Relaxed structures: CaYAuAg

In CaYAuAg, every Au atom was replaced by Cu, Pd or Cd. Each began in the structure of CaYAuAg, and the atoms and the lattice relaxed within its symmetry.

CaYAuAg (F-43m), relaxed in LDA (GPAW):
{"group": "F-43m", "cell": {"a": 7.041}, "sites": [["Ag", "4c", 0.25, 0.25, 0.25], ["Au", "4d", 0.25, 0.25, 0.75], ["Ca", "4a", 0, 0, 0], ["Y", "4b", 0, 0, 0.5]]}

CaYAuAg (F-43m), relaxed in OFR2 (VASP):
{"group": "F-43m", "cell": {"a": 7.138}, "sites": [["Ag", "4c", 0.25, 0.25, 0.25], ["Au", "4d", 0.25, 0.25, 0.75], ["Ca", "4a", 0, 0, 0], ["Y", "4b", 0, 0, 0.5]]}

CaYAuAg (F-43m), relaxed in TPSS (VASP):
{"group": "F-43m", "cell": {"a": 7.209}, "sites": [["Ag", "4c", 0.25, 0.25, 0.25], ["Au", "4d", 0.25, 0.25, 0.75], ["Ca", "4a", 0, 0, 0], ["Y", "4b", 0, 0, 0.5]]}

CaYAuAg (F-43m), relaxed in HSE06 (our DFT code):
{"group": "F-43m", "cell": {"a": 7.257}, "sites": [["Ag", "4c", 0.25, 0.25, 0.25], ["Au", "4d", 0.25, 0.25, 0.75], ["Ca", "4a", 0, 0, 0], ["Y", "4b", 0, 0, 0.5]]}

CaYAuAg (F-43m), relaxed in rev-vdW-DF2 (CP2K):
{"group": "F-43m", "cell": {"a": 7.191}, "sites": [["Ag", "4c", 0.25, 0.25, 0.25], ["Au", "4d", 0.25, 0.25, 0.75], ["Ca", "4a", 0, 0, 0], ["Y", "4b", 0, 0, 0.5]]}

CaYCuAg (F-43m), relaxed in LDA (GPAW):
{"group": "F-43m", "cell": {"a": 6.944}, "sites": [["Ag", "4c", 0.25, 0.25, 0.25], ["Ca", "4a", 0, 0, 0], ["Cu", "4d", 0.25, 0.25, 0.75], ["Y", "4b", 0, 0, 0.5]]}

CaYCuAg (F-43m), relaxed in OFR2 (VASP):
{"group": "F-43m", "cell": {"a": 7.061}, "sites": [["Ag", "4c", 0.25, 0.25, 0.25], ["Ca", "4a", 0, 0, 0], ["Cu", "4d", 0.25, 0.25, 0.75], ["Y", "4b", 0, 0, 0.5]]}

CaYCuAg (F-43m), relaxed in TPSS (VASP):
{"group": "F-43m", "cell": {"a": 7.115}, "sites": [["Ag", "4c", 0.25, 0.25, 0.25], ["Ca", "4a", 0, 0, 0], ["Cu", "4d", 0.25, 0.25, 0.75], ["Y", "4b", 0, 0, 0.5]]}

CaYCuAg (F-43m), relaxed in rev-vdW-DF2 (CP2K):
{"group": "F-43m", "cell": {"a": 7.116}, "sites": [["Ag", "4c", 0.25, 0.25, 0.25], ["Ca", "4a", 0, 0, 0], ["Cu", "4d", 0.25, 0.25, 0.75], ["Y", "4b", 0, 0, 0.5]]}

CaYPdAg (F-43m), relaxed in PBEsol (our DFT code):
{"group": "F-43m", "cell": {"a": 7.048}, "sites": [["Ag", "4c", 0.25, 0.25, 0.25], ["Ca", "4a", 0, 0, 0], ["Pd", "4d", 0.25, 0.25, 0.75], ["Y", "4b", 0, 0, 0.5]]}

CaYPdAg (F-43m), relaxed in LDA (GPAW):
{"group": "F-43m", "cell": {"a": 6.956}, "sites": [["Ag", "4c", 0.25, 0.25, 0.25], ["Ca", "4a", 0, 0, 0], ["Pd", "4d", 0.25, 0.25, 0.75], ["Y", "4b", 0, 0, 0.5]]}

CaYPdAg (F-43m), relaxed in OFR2 (VASP):
{"group": "F-43m", "cell": {"a": 7.063}, "sites": [["Ag", "4c", 0.25, 0.25, 0.25], ["Ca", "4a", 0, 0, 0], ["Pd", "4d", 0.25, 0.25, 0.75], ["Y", "4b", 0, 0, 0.5]]}

CaYPdAg (F-43m), relaxed in TPSS (VASP):
{"group": "F-43m", "cell": {"a": 7.123}, "sites": [["Ag", "4c", 0.25, 0.25, 0.25], ["Ca", "4a", 0, 0, 0], ["Pd", "4d", 0.25, 0.25, 0.75], ["Y", "4b", 0, 0, 0.5]]}

CaYPdAg (F-43m), relaxed in HSE06 (our DFT code):
{"group": "F-43m", "cell": {"a": 7.178}, "sites": [["Ag", "4c", 0.25, 0.25, 0.25], ["Ca", "4a", 0, 0, 0], ["Pd", "4d", 0.25, 0.25, 0.75], ["Y", "4b", 0, 0, 0.5]]}

CaYPdAg (F-43m), relaxed in rev-vdW-DF2 (CP2K):
{"group": "F-43m", "cell": {"a": 7.114}, "sites": [["Ag", "4c", 0.25, 0.25, 0.25], ["Ca", "4a", 0, 0, 0], ["Pd", "4d", 0.25, 0.25, 0.75], ["Y", "4b", 0, 0, 0.5]]}

CaYCdAg (F-43m), relaxed in PBEsol (our DFT code):
{"group": "F-43m", "cell": {"a": 7.313}, "sites": [["Ag", "4c", 0.25, 0.25, 0.25], ["Ca", "4a", 0, 0, 0], ["Cd", "4d", 0.25, 0.25, 0.75], ["Y", "4b", 0, 0, 0.5]]}

CaYCdAg (F-43m), relaxed in LDA (GPAW):
{"group": "F-43m", "cell": {"a": 7.202}, "sites": [["Ag", "4c", 0.25, 0.25, 0.25], ["Ca", "4a", 0, 0, 0], ["Cd", "4d", 0.25, 0.25, 0.75], ["Y", "4b", 0, 0, 0.5]]}

CaYCdAg (F-43m), relaxed in OFR2 (VASP):
{"group": "F-43m", "cell": {"a": 7.329}, "sites": [["Ag", "4c", 0.25, 0.25, 0.25], ["Ca", "4a", 0, 0, 0], ["Cd", "4d", 0.25, 0.25, 0.75], ["Y", "4b", 0, 0, 0.5]]}

CaYCdAg (F-43m), relaxed in TPSS (VASP):
{"group": "F-43m", "cell": {"a": 7.399}, "sites": [["Ag", "4c", 0.25, 0.25, 0.25], ["Ca", "4a", 0, 0, 0], ["Cd", "4d", 0.25, 0.25, 0.75], ["Y", "4b", 0, 0, 0.5]]}

CaYCdAg (F-43m), relaxed in HSE06 (our DFT code):
{"group": "F-43m", "cell": {"a": 7.468}, "sites": [["Ag", "4c", 0.25, 0.25, 0.25], ["Ca", "4a", 0, 0, 0], ["Cd", "4d", 0.25, 0.25, 0.75], ["Y", "4b", 0, 0, 0.5]]}

CaYCdAg (F-43m), relaxed in rev-vdW-DF2 (CP2K):
{"group": "F-43m", "cell": {"a": 7.396}, "sites": [["Ag", "4c", 0.25, 0.25, 0.25], ["Ca", "4a", 0, 0, 0], ["Cd", "4d", 0.25, 0.25, 0.75], ["Y", "4b", 0, 0, 0.5]]}

CaYCuAg (F-43m), held on the lattice of CaYAuAg, relaxed in r2SCAN (our DFT code):
{"group": "F-43m", "cell": {"a": 7.204}, "sites": [["Ag", "4c", 0.25, 0.25, 0.25], ["Ca", "4a", 0, 0, 0], ["Cu", "4d", 0.25, 0.25, 0.75], ["Y", "4b", 0, 0, 0.5]]}

CaYCuAg (F-43m), held on the lattice of CaYAuAg, relaxed in PBEsol (our DFT code):
{"group": "F-43m", "cell": {"a": 7.129}, "sites": [["Ag", "4c", 0.25, 0.25, 0.25], ["Ca", "4a", 0, 0, 0], ["Cu", "4d", 0.25, 0.25, 0.75], ["Y", "4b", 0, 0, 0.5]]}

CaYCuAg (F-43m), held on the lattice of CaYAuAg, relaxed in LDA (GPAW):
{"group": "F-43m", "cell": {"a": 7.04}, "sites": [["Ag", "4c", 0.25, 0.25, 0.25], ["Ca", "4a", 0, 0, 0], ["Cu", "4d", 0.25, 0.25, 0.75], ["Y", "4b", 0, 0, 0.5]]}

CaYCuAg (F-43m), held on the lattice of CaYAuAg, relaxed in OFR2 (VASP):
{"group": "F-43m", "cell": {"a": 7.137}, "sites": [["Ag", "4c", 0.25, 0.25, 0.25], ["Ca", "4a", 0, 0, 0], ["Cu", "4d", 0.25, 0.25, 0.75], ["Y", "4b", 0, 0, 0.5]]}

CaYCuAg (F-43m), held on the lattice of CaYAuAg, relaxed in TPSS (VASP):
{"group": "F-43m", "cell": {"a": 7.21}, "sites": [["Ag", "4c", 0.25, 0.25, 0.25], ["Ca", "4a", 0, 0, 0], ["Cu", "4d", 0.25, 0.25, 0.75], ["Y", "4b", 0, 0, 0.5]]}

CaYCuAg (F-43m), held on the lattice of CaYAuAg, relaxed in HSE06 (our DFT code):
{"group": "F-43m", "cell": {"a": 7.257}, "sites": [["Ag", "4c", 0.25, 0.25, 0.25], ["Ca", "4a", 0, 0, 0], ["Cu", "4d", 0.25, 0.25, 0.75], ["Y", "4b", 0, 0, 0.5]]}

CaYCuAg (F-43m), held on the lattice of CaYAuAg, relaxed in rev-vdW-DF2 (CP2K):
{"group": "F-43m", "cell": {"a": 7.191}, "sites": [["Ag", "4c", 0.25, 0.25, 0.25], ["Ca", "4a", 0, 0, 0], ["Cu", "4d", 0.25, 0.25, 0.75], ["Y", "4b", 0, 0, 0.5]]}
